Relaxed structures: CuCrO2

One point defect at a time was put into CuCrO2: O vacancy; Cu vacancy. The perfect cell has 32 atoms. Its lattice was held, and the atoms relaxed.

A neutral O vacancy in CuCrO2 (C2/m), 32-atom cell, spin-polarized, relaxed in PBEsol (VASP):
31
Lattice="0 3.331 5.7843 -5.917 -4.9304 -0.041 5.917 -4.9304 -0.041" pbc="T T T"
Cu 0.033 -4.953 -0.038
Cu 2.926 -4.953 -0.038
Cu 1.479 -7.382 0.228
O -1.506 -7.391 1.778
O -2.97 -4.937 1.782
O -0.015 -4.925 1.797
O 2.974 -4.925 1.797
O -1.452 -2.461 1.819
O 1.479 -2.492 1.821
O 0.011 -0.006 1.823
Cr 0.035 -8.169 2.747
Cr 1.479 -5.771 2.776
Cr -1.485 -5.726 2.829
Cr -2.993 -3.239 2.788
Cr 0.015 -3.288 2.886
Cr 2.944 -3.288 2.886
Cr -1.473 -0.795 2.869
Cr 1.479 -0.814 2.856
O 0.017 -6.536 3.829
O -1.509 -4.049 3.876
O -2.975 -1.606 3.87
O 0.005 -1.601 3.906
O 2.954 -1.601 3.906
O -1.449 0.881 3.917
O 1.479 0.896 3.872
O 1.479 -4.098 3.956
Cu 0.044 -6.504 5.681
Cu -1.482 -4.056 5.721
Cu -3.002 -1.573 5.721
Cu 1.479 0.879 5.741
Cu -1.476 0.874 5.762

A neutral Cu vacancy in CuCrO2 (C2/m), 32-atom cell, spin-polarized, relaxed in PBEsol (VASP):
{"group": "C2/m", "cell": {"a": 9.861, "b": 11.834, "c": 6.675, "beta": 120.41}, "sites": [["Cr", "2c", 0, 0, 0.5], ["Cr", "2d", 0, 0.5, 0.5], ["Cr", "4h", 0, 0.2502, 0.5], ["Cr", "8j", 0.2454, 0.123, 0.4947], ["Cu", "2b", 0, 0.5, 0], ["Cu", "4g", 0, 0.2584, 0], ["Cu", "8j", 0.2432, 0.3704, 0.9996], ["O", "4i", 0.1083, 0.5, 0.3203], ["O", "4i", 0.113, 0, 0.3297], ["O", "8j", 0.1086, 0.2514, 0.3201], ["O", "8j", 0.1425, 0.1256, 0.6811], ["O", "8j", 0.1428, 0.375, 0.6804]]}
